Relaxed structures: AgAuS2

One point defect at a time was put into AgAuS2: Au vacancy; Ag interstitial. The perfect cell has 36 atoms. Its lattice was held, and the atoms relaxed.

A neutral Au vacancy in AgAuS2 (C2/m), 36-atom cell, relaxed in r2SCAN:
{"group": "P-1", "cell": {"a": 8.994, "b": 9.627, "c": 10.764, "alpha": 104.57, "beta": 98.78, "gamma": 117.68}, "sites": [["Ag", "1e", 0.5, 0.5, 0], ["Ag", "2i", 0.1045, 0.9103, 0.254], ["Ag", "2i", 0.1892, 0.5029, 0.6789], ["Ag", "2i", 0.2756, 0.1745, 0.1257], ["Ag", "2i", 0.3905, 0.8304, 0.5468], ["Au", "2i", 0.0622, 0.8267, 0.7201], ["Au", "2i", 0.16, 0.5065, 0.1725], ["Au", "2i", 0.2885, 0.1758, 0.6277], ["Au", "2i", 0.3921, 0.8354, 0.0579], ["S", "2i", 0.0208, 0.2076, 0.0863], ["S", "2i", 0.0703, 0.4715, 0.3647], ["S", "2i", 0.1441, 0.8762, 0.5288], ["S", "2i", 0.187, 0.1216, 0.8104], ["S", "2i", 0.2499, 0.5373, 0.9809], ["S", "2i", 0.3082, 0.8051, 0.2529], ["S", "2i", 0.3637, 0.21, 0.4309], ["S", "2i", 0.4386, 0.4711, 0.7527], ["S", "2i", 0.4749, 0.8678, 0.8618]]}

A neutral Au vacancy in AgAuS2 (C2/m), 36-atom cell, relaxed in PBEsol (doubtful: it relaxed to a cell whose proportions differ from the given one's by over 8%):
{"group": "P-1", "cell": {"a": 8.981, "b": 9.594, "c": 10.374, "alpha": 63.44, "beta": 79.55, "gamma": 62.31}, "sites": [["Ag", "1d", 0.5, 0, 0], ["Ag", "2i", 0.0573, 0.3347, 0.4513], ["Ag", "2i", 0.1797, 0.9991, 0.3322], ["Ag", "2i", 0.2997, 0.6162, 0.2321], ["Ag", "2i", 0.3962, 0.3257, 0.1323], ["Au", "2i", 0.0573, 0.3336, 0.9438], ["Au", "2i", 0.1592, 0.0022, 0.8293], ["Au", "2i", 0.267, 0.6705, 0.7212], ["Au", "2i", 0.3881, 0.3285, 0.6204], ["S", "2i", 0.0008, 0.3055, 0.7439], ["S", "2i", 0.1062, 0.9751, 0.627], ["S", "2i", 0.1073, 0.3622, 0.1465], ["S", "2i", 0.2153, 0.0283, 0.0291], ["S", "2i", 0.2287, 0.6344, 0.5196], ["S", "2i", 0.3208, 0.6972, 0.9225], ["S", "2i", 0.3397, 0.3039, 0.4161], ["S", "2i", 0.4328, 0.3683, 0.8169], ["S", "2i", 0.4589, 0.9747, 0.2536]]}

A neutral Ag interstitial in AgAuS2 (C2/m), 36-atom cell, relaxed in r2SCAN:
{"group": "P-1", "cell": {"a": 8.994, "b": 9.627, "c": 10.764, "alpha": 104.57, "beta": 98.78, "gamma": 117.68}, "sites": [["Ag", "2i", 0.0519, 0.3155, 0.7266], ["Ag", "2i", 0.162, 0.002, 0.1662], ["Ag", "2i", 0.2413, 0.6032, 0.6306], ["Ag", "2i", 0.387, 0.3347, 0.0541], ["Ag", "2i", 0.4144, 0.8691, 0.5423], ["Au", "1d", 0.5, 0, 0], ["Au", "2i", 0.0553, 0.3346, 0.2203], ["Au", "2i", 0.1694, 0.9956, 0.6658], ["Au", "2i", 0.2761, 0.6665, 0.1089], ["Au", "2i", 0.3922, 0.3301, 0.5543], ["S", "2i", 0.0268, 0.6948, 0.5845], ["S", "2i", 0.0898, 0.9644, 0.8631], ["S", "2i", 0.1348, 0.3674, 0.0237], ["S", "2i", 0.19, 0.6333, 0.3019], ["S", "2i", 0.2488, 0.0292, 0.4682], ["S", "2i", 0.3132, 0.2947, 0.7509], ["S", "2i", 0.3626, 0.7014, 0.9156], ["S", "2i", 0.4122, 0.9648, 0.1926], ["S", "2i", 0.4681, 0.3711, 0.3573]]}

A neutral Ag interstitial in AgAuS2 (C2/m), 36-atom cell, relaxed in PBEsol (doubtful: it relaxed to a cell whose proportions differ from the given one's by over 8%):
{"group": "P-1", "cell": {"a": 8.981, "b": 9.594, "c": 10.374, "alpha": 63.44, "beta": 79.55, "gamma": 62.31}, "sites": [["Ag", "2i", 0.0481, 0.367, 0.4601], ["Ag", "2i", 0.147, 0.0986, 0.3735], ["Ag", "2i", 0.2437, 0.8158, 0.2771], ["Ag", "2i", 0.3455, 0.4973, 0.1685], ["Ag", "2i", 0.4506, 0.164, 0.0544], ["Au", "1c", 0, 0.5, 0], ["Au", "2i", 0.1072, 0.1626, 0.8956], ["Au", "2i", 0.2179, 0.8302, 0.784], ["Au", "2i", 0.3231, 0.5022, 0.6678], ["Au", "2i", 0.4361, 0.1694, 0.5548], ["S", "2i", 0.0483, 0.1324, 0.7002], ["S", "2i", 0.0595, 0.5345, 0.1933], ["S", "2i", 0.1598, 0.8076, 0.583], ["S", "2i", 0.1668, 0.1959, 0.0905], ["S", "2i", 0.2694, 0.8577, 0.9865], ["S", "2i", 0.2782, 0.4765, 0.4612], ["S", "2i", 0.374, 0.5255, 0.8733], ["S", "2i", 0.4064, 0.1365, 0.3475], ["S", "2i", 0.4781, 0.1965, 0.7609]]}
